Relaxed structures: MgZnO2

A uniaxial stress strained MgZnO2 along [010]. Positive strain is tensile. Indices refer to the conventional cell of the ordered crystal (C2/m). On the cubic axes of the simpler crystal in which Mg and Zn aren't told apart, [010] is of the type <110>. The atoms and the rest of the lattice relaxed, so that the only stress is the imposed one.

MgZnO2 (C2/m), relaxed in r2SCAN+D3(BJ)-ATM:
{"group": "C2/m", "cell": {"a": 15.528, "b": 2.99, "c": 5.171, "beta": 109.42}, "sites": [["Mg", "2c", 0, 0, 0.5], ["Mg", "4i", 0.1653, 0, 0.9994], ["O", "4i", 0.0829, 0.5, 0.7495], ["O", "4i", 0.0838, 0, 0.2517], ["O", "4i", 0.2485, 0.5, 0.241], ["Zn", "2b", 0, 0.5, 0], ["Zn", "4i", 0.1681, 0.5, 0.5026]]}

MgZnO2 (C2/m), +1% uniaxial strain along [010], relaxed in r2SCAN:
{"group": "C2/m", "cell": {"a": 15.524, "b": 3.028, "c": 5.169, "beta": 109.22}, "sites": [["Mg", "2c", 0, 0, 0.5], ["Mg", "4i", 0.1654, 0, 0.9996], ["O", "4i", 0.083, 0.5, 0.7494], ["O", "4i", 0.0837, 0, 0.2514], ["O", "4i", 0.2484, 0.5, 0.2414], ["Zn", "2b", 0, 0.5, 0], ["Zn", "4i", 0.168, 0.5, 0.502]]}

MgZnO2 (C2/m), +1% uniaxial strain along [010], relaxed in PBEsol:
{"group": "C2/m", "cell": {"a": 15.538, "b": 3.031, "c": 5.17, "beta": 109.25}, "sites": [["Mg", "2c", 0, 0, 0.5], ["Mg", "4i", 0.1652, 0, 0.9999], ["O", "4i", 0.0831, 0.5, 0.7497], ["O", "4i", 0.0836, 0, 0.2516], ["O", "4i", 0.2486, 0.5, 0.242], ["Zn", "2b", 0, 0.5, 0], ["Zn", "4i", 0.1682, 0.5, 0.5024]]}

MgZnO2 (C2/m), +1% uniaxial strain along [010], relaxed in r2SCAN+D3(BJ)-ATM:
{"group": "C2/m", "cell": {"a": 15.482, "b": 3.021, "c": 5.155, "beta": 109.24}, "sites": [["Mg", "2c", 0, 0, 0.5], ["Mg", "4i", 0.1654, 0, 0.9996], ["O", "4i", 0.083, 0.5, 0.7494], ["O", "4i", 0.0837, 0, 0.2515], ["O", "4i", 0.2484, 0.5, 0.2412], ["Zn", "2b", 0, 0.5, 0], ["Zn", "4i", 0.168, 0.5, 0.5021]]}

MgZnO2 (C2/m), +2% uniaxial strain along [010], relaxed in r2SCAN:
{"group": "C2/m", "cell": {"a": 15.479, "b": 3.058, "c": 5.153, "beta": 109.02}, "sites": [["Mg", "2c", 0, 0, 0.5], ["Mg", "4i", 0.1655, 0, 0.9998], ["O", "4i", 0.0831, 0.5, 0.7493], ["O", "4i", 0.0835, 0, 0.2512], ["O", "4i", 0.2483, 0.5, 0.2415], ["Zn", "2b", 0, 0.5, 0], ["Zn", "4i", 0.1679, 0.5, 0.5014]]}

MgZnO2 (C2/m), +2% uniaxial strain along [010], relaxed in PBEsol:
{"group": "C2/m", "cell": {"a": 15.492, "b": 3.061, "c": 5.154, "beta": 109.06}, "sites": [["Mg", "2c", 0, 0, 0.5], ["Mg", "4i", 0.1653, 0, 0], ["O", "4i", 0.0832, 0.5, 0.7496], ["O", "4i", 0.0835, 0, 0.2513], ["O", "4i", 0.2485, 0.5, 0.2422], ["Zn", "2b", 0, 0.5, 0], ["Zn", "4i", 0.168, 0.5, 0.5018]]}

MgZnO2 (C2/m), +2% uniaxial strain along [010], relaxed in r2SCAN+D3(BJ)-ATM:
{"group": "C2/m", "cell": {"a": 15.438, "b": 3.051, "c": 5.14, "beta": 109.06}, "sites": [["Mg", "2c", 0, 0, 0.5], ["Mg", "4i", 0.1655, 0, 0.9998], ["O", "4i", 0.0831, 0.5, 0.7493], ["O", "4i", 0.0836, 0, 0.2513], ["O", "4i", 0.2483, 0.5, 0.2413], ["Zn", "2b", 0, 0.5, 0], ["Zn", "4i", 0.1679, 0.5, 0.5015]]}

MgZnO2 (C2/m), +3% uniaxial strain along [010], relaxed in r2SCAN:
{"group": "C2/m", "cell": {"a": 15.434, "b": 3.088, "c": 5.138, "beta": 108.8}, "sites": [["Mg", "2c", 0, 0, 0.5], ["Mg", "4i", 0.1656, 0, 0], ["O", "4i", 0.0832, 0.5, 0.7491], ["O", "4i", 0.0834, 0, 0.2509], ["O", "4i", 0.2482, 0.5, 0.2416], ["Zn", "2b", 0, 0.5, 0], ["Zn", "4i", 0.1678, 0.5, 0.5008]]}

MgZnO2 (C2/m), +3% uniaxial strain along [010], relaxed in PBEsol:
{"group": "C2/m", "cell": {"a": 15.447, "b": 3.091, "c": 5.139, "beta": 108.86}, "sites": [["Mg", "2c", 0, 0, 0.5], ["Mg", "4i", 0.1654, 0, 0.0001], ["O", "4i", 0.0833, 0.5, 0.7494], ["O", "4i", 0.0834, 0, 0.251], ["O", "4i", 0.2483, 0.5, 0.2424], ["Zn", "2b", 0, 0.5, 0], ["Zn", "4i", 0.1679, 0.5, 0.5012]]}

MgZnO2 (C2/m), +3% uniaxial strain along [010], relaxed in r2SCAN+D3(BJ)-ATM:
{"group": "C2/m", "cell": {"a": 15.394, "b": 3.081, "c": 5.125, "beta": 108.86}, "sites": [["Mg", "2c", 0, 0, 0.5], ["Mg", "4i", 0.1656, 0, 0.9999], ["O", "4i", 0.0832, 0.5, 0.7491], ["O", "4i", 0.0834, 0, 0.2511], ["O", "4i", 0.2482, 0.5, 0.2415], ["Zn", "2b", 0, 0.5, 0], ["Zn", "4i", 0.1678, 0.5, 0.5009]]}

MgZnO2 (C2/m), +3% uniaxial strain along [010], other dimensions held, relaxed in r2SCAN:
{"group": "C2/m", "cell": {"a": 15.571, "b": 3.088, "c": 5.183, "beta": 109.42}, "sites": [["Mg", "2c", 0, 0, 0.5], ["Mg", "4i", 0.1656, 0, 0.0001], ["O", "4i", 0.0831, 0.5, 0.7496], ["O", "4i", 0.0836, 0, 0.2513], ["O", "4i", 0.2485, 0.5, 0.2421], ["Zn", "2b", 0, 0.5, 0], ["Zn", "4i", 0.1678, 0.5, 0.5013]]}

MgZnO2 (C2/m), +3% uniaxial strain along [010], other dimensions held, relaxed in PBEsol:
{"group": "C2/m", "cell": {"a": 15.585, "b": 3.091, "c": 5.186, "beta": 109.42}, "sites": [["Mg", "2c", 0, 0, 0.5], ["Mg", "4i", 0.1654, 0, 0.0004], ["O", "4i", 0.0832, 0.5, 0.7499], ["O", "4i", 0.0835, 0, 0.2514], ["O", "4i", 0.2487, 0.5, 0.2429], ["Zn", "2b", 0, 0.5, 0], ["Zn", "4i", 0.168, 0.5, 0.5018]]}

MgZnO2 (C2/m), +3% uniaxial strain along [010], other dimensions held, relaxed in r2SCAN+D3(BJ)-ATM:
{"group": "C2/m", "cell": {"a": 15.53, "b": 3.081, "c": 5.172, "beta": 109.41}, "sites": [["Mg", "2c", 0, 0, 0.5], ["Mg", "4i", 0.1655, 0, 0.0001], ["O", "4i", 0.0831, 0.5, 0.7496], ["O", "4i", 0.0836, 0, 0.2513], ["O", "4i", 0.2485, 0.5, 0.242], ["Zn", "2b", 0, 0.5, 0], ["Zn", "4i", 0.1679, 0.5, 0.5014]]}
